Relaxed structures: Li3SnC2

Hydrostatic pressure was applied to Li3SnC2. The atoms and the lattice relaxed at each pressure.

Li3SnC2 (Imm2), at 2 GPa, relaxed in PBE (GPAW):
{"group": "Imm2", "cell": {"a": 4.063, "b": 5.553, "c": 17.186}, "sites": [["C", "2a", 0, 0, 0.2985], ["C", "2a", 0, 0, 0.3718], ["C", "2a", 0, 0, 0.5796], ["C", "2a", 0, 0, 0.9452], ["Li", "4d", 0, 0.2097, 0.2001], ["Li", "4d", 0, 0.2378, 0.4704], ["Li", "4d", 0, 0.2528, 0.854], ["Sn", "2a", 0, 0, 0.0607], ["Sn", "2a", 0, 0, 0.6954]]}

Li3SnC2 (Imm2), at 4 GPa, relaxed in PBE (GPAW):
{"group": "Imm2", "cell": {"a": 3.939, "b": 5.438, "c": 17.047}, "sites": [["C", "2a", 0, 0, 0.2983], ["C", "2a", 0, 0, 0.3721], ["C", "2a", 0, 0, 0.5808], ["C", "2a", 0, 0, 0.9451], ["Li", "4d", 0, 0.2072, 0.1994], ["Li", "4d", 0, 0.2381, 0.4702], ["Li", "4d", 0, 0.2538, 0.8526], ["Sn", "2a", 0, 0, 0.0616], ["Sn", "2a", 0, 0, 0.6978]]}

Li3SnC2 (Imm2), at 8 GPa, relaxed in PBE (GPAW):
{"group": "Imm2", "cell": {"a": 3.721, "b": 5.301, "c": 16.804}, "sites": [["C", "2a", 0, 0, 0.2967], ["C", "2a", 0, 0, 0.3716], ["C", "2a", 0, 0, 0.5864], ["C", "2a", 0, 0, 0.9435], ["Li", "4d", 0, 0.2025, 0.1957], ["Li", "4d", 0, 0.234, 0.4703], ["Li", "4d", 0, 0.2562, 0.851], ["Sn", "2a", 0, 0, 0.0614], ["Sn", "2a", 0, 0, 0.7065]]}
